Relaxed structures: Ag2AlBSe4

In Ag2AlBSe4, one Se atom in 16 was replaced by P or Br. All runs used one cell of 32 atoms, in which the atoms and the lattice relaxed.

Ag2AlBSe4 (I-4), relaxed in r2SCAN+D4:
{"group": "I-4", "cell": {"a": 5.85, "c": 10.081}, "sites": [["Ag", "2a", 0, 0, 0], ["Ag", "2c", 0, 0.5, 0.25], ["Al", "2b", 0, 0, 0.5], ["B", "2d", 0, 0.5, 0.75], ["Se", "8g", 0.1914, 0.7228, 0.635]]}

P substituting for Se in Ag2AlBSe4 (I-4), 1 in 16, relaxed in r2SCAN:
32
Lattice="5.7837 5.8598 0.0359 -5.8106 5.887 -0.0191 0.0369 5.8888 10.1635" pbc="T T T"
Ag -0.113 5.884 0.04
Ag 5.755 5.864 0.069
Se 1.251 4.08 1.375
Se -1.334 7.711 1.411
Se 4.481 7.689 1.423
Se 1.296 9.943 1.368
Ag 2.956 5.776 2.549
B -0.001 2.935 2.565
Ag -2.853 5.809 2.57
B 0.016 8.806 2.559
Se -4.649 7.528 3.668
Se 1.145 7.463 3.677
Se -1.142 4.177 3.808
Se -1.055 10.122 3.752
Al 0 5.873 5.081
Ag -2.877 8.805 5.1
Al 0.075 11.77 5.134
Ag 2.632 8.936 5.302
Se -4.204 10.626 6.443
Se -1.658 12.911 6.36
Se -1.566 7.024 6.502
P 1.661 10.75 6.501
Ag 0.213 8.94 7.337
B -2.88 11.764 7.564
Ag -0.037 14.624 7.634
B 2.866 11.724 7.67
Se -1.701 10.434 8.669
Se 1.812 7.162 8.788
Se 4.03 10.438 8.836
Se 1.785 13.061 8.852
Al -2.839 8.838 10.12
Al 2.909 8.814 10.178

P substituting for Se in Ag2AlBSe4 (I-4), 1 in 16, relaxed in PBEsol:
32
Lattice="5.6778 5.7641 0.0484 -5.7013 5.788 -0.0287 0.0566 5.7935 10.2495" pbc="T T T"
Ag -0.143 5.783 0.04
Ag 5.636 5.774 0.084
Se 1.216 4.058 1.399
Se -1.308 7.566 1.435
Se 1.273 9.826 1.395
Se 4.403 7.542 1.46
B 0.007 2.886 2.594
Ag -2.761 5.691 2.596
Ag 2.928 5.657 2.571
B 0.026 8.663 2.579
Se 1.165 7.33 3.681
Se -4.51 7.401 3.67
Se -1.045 9.948 3.789
Se -1.152 4.074 3.86
Al 0.003 5.777 5.12
Ag -2.828 8.665 5.138
Al 0.095 11.587 5.189
Ag 2.52 8.767 5.343
Se -1.63 12.746 6.415
Se -4.113 10.426 6.504
Se -1.532 6.953 6.563
P 1.656 10.577 6.581
Ag 0.242 8.775 7.385
B -2.808 11.574 7.621
Ag 0.002 14.356 7.694
B 2.848 11.54 7.757
Se -1.608 10.268 8.708
Se 1.762 7.042 8.856
Se 4.023 10.266 8.898
Se 1.748 12.836 8.945
Al -2.757 8.71 10.198
Al 2.87 8.678 10.266

P substituting for Se in Ag2AlBSe4 (I-4), 1 in 16, relaxed in r2SCAN+D4:
32
Lattice="5.7574 5.8416 0.0473 -5.7848 5.8693 -0.0262 0.0529 5.8747 10.1078" pbc="T T T"
Ag -0.143 5.865 0.049
Ag 5.707 5.847 0.087
Se 1.244 4.082 1.368
Se -1.332 7.7 1.409
Se 4.457 7.675 1.429
Se 1.292 9.927 1.363
Ag 2.971 5.737 2.538
Ag -2.808 5.772 2.549
B 0.024 8.783 2.549
B 0.006 2.929 2.553
Se 1.155 7.431 3.643
Se -4.612 7.498 3.623
Se -1.131 4.154 3.807
Se -1.041 10.084 3.753
Al 0.007 5.862 5.052
Ag -2.882 8.777 5.073
Al 0.084 11.745 5.108
Ag 2.594 8.909 5.276
Se -1.646 12.888 6.317
Se -4.181 10.602 6.407
Se -1.548 7.019 6.466
P 1.664 10.733 6.474
Ag 0.236 8.909 7.292
B -2.855 11.735 7.518
B 2.871 11.694 7.641
Ag -0.008 14.562 7.594
Se -1.672 10.402 8.606
Se 1.813 7.141 8.753
Se 4.036 10.402 8.784
Se 1.791 13.017 8.828
Al -2.809 8.823 10.058
Al 2.908 8.795 10.125

Br substituting for Se in Ag2AlBSe4 (I-4), 1 in 16, spin-polarized, relaxed in r2SCAN:
32
Lattice="5.9553 5.9509 0.1797 -5.8283 5.8232 -0.0438 0.2653 6.01 10.2136" pbc="T T T"
Al -2.843 8.784 0.048
Al -2.93 3.073 0.093
Se 1.372 4.176 1.393
Se 1.246 10.162 1.433
Se -1.23 7.707 1.463
Se 4.698 7.938 1.616
Ag -2.851 5.731 2.539
Ag 3.093 5.947 2.517
B 0.099 3.048 2.587
B 0.049 8.903 2.595
Se -4.663 7.468 3.642
Se 1.262 7.608 3.693
Se -0.956 4.358 3.836
Se -1.175 10.072 3.807
Al -0.028 11.784 5.005
Ag 3.116 8.771 5.053
Al 0.224 6.018 5.176
Ag -3.065 8.671 5.304
Br 1.668 10.835 6.321
Se -1.325 7.171 6.577
Se -3.987 10.766 6.554
Se -1.349 13.021 6.572
B -2.629 11.862 7.716
Ag 0.4 8.797 7.759
Ag 0.663 14.525 7.807
Se 4.22 10.231 8.521
B 4.131 12.262 8.552
Se -1.468 10.532 8.801
Se 2.102 7.249 9.044
Se 2.439 13.158 9.271
Ag 5.773 11.968 10.121
Ag 0.222 11.948 10.177

Br substituting for Se in Ag2AlBSe4 (I-4), 1 in 16, spin-polarized, relaxed in PBEsol:
32
Lattice="5.8054 5.8603 0.1773 -5.6964 5.7496 -0.0552 0.2582 5.9132 10.2636" pbc="T T T"
Al -2.878 3.044 0.071
Se 1.351 4.18 1.45
Se -1.212 7.587 1.45
Se 1.186 10.069 1.453
Se 4.621 7.802 1.561
Ag -2.766 5.675 2.518
Ag 3.131 5.874 2.533
B 0.094 3.011 2.606
B 0.038 8.771 2.606
Se -4.531 7.368 3.638
Se 1.253 7.468 3.664
Se -1.202 9.873 3.849
Se -1.012 4.258 3.853
Al -0.064 11.621 5.014
Ag 2.971 8.593 5.137
Al 0.179 5.929 5.186
Ag -3.03 8.5 5.366
Br 1.676 10.715 6.337
Se -3.881 10.615 6.547
Se -1.308 12.889 6.63
Se -1.28 7.121 6.666
Ag 0.493 8.718 7.708
B -2.567 11.701 7.749
Ag 0.683 14.368 7.808
Se 4.102 10.058 8.522
B 4.007 12.081 8.602
Se -1.402 10.36 8.793
Se 1.989 7.107 9.085
Se 2.302 12.945 9.307
Ag 5.578 11.688 10.161
Al 3.14 8.836 10.35
Ag 0.168 11.709 10.269

Br substituting for Se in Ag2AlBSe4 (I-4), 1 in 16, spin-polarized, relaxed in r2SCAN+D4:
32
Lattice="5.9191 5.9315 0.1873 -5.7995 5.8113 -0.064 0.286 5.9835 10.1308" pbc="T T T"
Al -2.919 3.067 0.076
Se 1.373 4.187 1.39
Se -1.225 7.695 1.431
Se 1.238 10.145 1.423
Se 4.683 7.924 1.589
Ag -2.806 5.716 2.496
Ag 3.137 5.921 2.486
B 0.104 3.048 2.568
B 0.051 8.875 2.571
Se -4.63 7.448 3.578
Se 1.267 7.571 3.639
Se -0.96 4.336 3.82
Se -1.171 10.025 3.793
Al -0.029 11.757 4.949
Ag 3.065 8.737 5.044
Al 0.227 6.001 5.128
Ag -3.068 8.622 5.271
Br 1.683 10.844 6.267
Se -1.294 7.172 6.53
Se -3.963 10.74 6.481
Se -1.337 12.995 6.511
B -2.607 11.826 7.642
Ag 0.481 8.776 7.652
Ag 0.681 14.476 7.739
Se 4.204 10.191 8.428
B 4.115 12.218 8.489
Se -1.443 10.479 8.691
Se 2.096 7.208 8.998
Se 2.424 13.101 9.21
Ag 0.211 11.877 10.089
Ag 5.74 11.874 10.06
Al -2.551 14.754 10.156
